Relaxed structures: GeO2

Films of GeO2 with (0001) faces were cut to different thicknesses. Each has the bulk's composition, and bare surfaces. The in-plane lattice was held at the bulk's, and all atoms relaxed.

The (0001) surface of GeO2 (P3121), 11.5 Å film, relaxed in PBE (GPAW):
18
Lattice="5.0848 0 0 -2.5424 4.4035 0 0 0 23.6572" pbc="T T F"
O 3.521 1.704 7.372
O 1.002 0.39 7.518
O 1.101 3.268 7.52
Ge 4.419 0.354 8.092
Ge 1.905 1.805 8.094
O 4.45 0.438 9.883
O 1.963 1.873 9.884
Ge 3.003 0.801 10.857
O -0.412 3.691 11.218
O 3.403 1.489 12.439
Ge -0.808 3.001 12.8
O 0.64 2.636 13.773
O -1.846 4.073 13.775
Ge 0.611 2.552 15.563
Ge -1.903 4.004 15.565
O -0.163 1.063 16.139
O 2.279 2.587 16.137
O -0.285 3.901 16.285

The (0001) surface of GeO2 (P3121), 13.4 Å film, relaxed in PBE (GPAW):
21
Lattice="5.0848 0 0 -2.5424 4.4035 0 0 0 25.5785" pbc="T T F"
O 2.461 1.569 7.335
O -0.04 0.251 7.549
O 0.057 3.125 7.454
Ge 3.351 0.215 8.048
Ge 0.856 1.685 8.087
O 3.336 0.264 9.834
O 0.945 1.829 9.877
Ge 1.956 0.726 10.854
O -1.721 3.831 11.316
O 2.675 1.285 12.384
Ge -1.639 2.839 12.789
O 0.092 2.73 13.195
O 2.628 3.406 14.262
Ge 0.936 3.073 14.724
O 3.028 0.096 15.701
O 0.646 1.646 15.745
Ge 3.197 0.101 17.491
Ge 0.681 1.608 17.53
O 4.887 0.161 18.029
O 2.35 1.513 18.125
O -0.047 3.057 18.244
